Relaxed structures: LaAl2Ge2

Films of LaAl2Ge2 with (11-20) faces were cut to different thicknesses. Each has the bulk's composition, and bare surfaces. The in-plane lattice was held at the bulk's, and all atoms relaxed.

LaAl2Ge2 (P-3m1), relaxed in PBEsol (CP2K):
{"group": "P-3m1", "cell": {"a": 4.33, "c": 6.982}, "sites": [["Al", "2d", "1/3", "2/3", 0.6397], ["Ge", "2d", "1/3", "2/3", 0.2694], ["La", "1a", 0, 0, 0]]}

The (11-20) surface of LaAl2Ge2 (P-3m1), 6.5 Å film, relaxed in PBEsol (CP2K):
15
Lattice="6.9824 0 0 0 7.5002 0 0 0 17.3372" pbc="T T F"
Ge 5.119 1.338 6.337
Ge 1.864 6.163 6.337
La 0 3.75 6.572
Al 2.611 1.106 6.737
Al 4.372 6.394 6.737
La 0 0 8.669
Al 4.545 2.365 8.669
Ge 1.835 2.576 8.669
Ge 5.148 4.924 8.669
Al 2.438 5.135 8.669
Al 2.611 1.106 10.601
Al 4.372 6.394 10.601
La 0 3.75 10.765
Ge 5.119 1.338 11.001
Ge 1.864 6.163 11.001
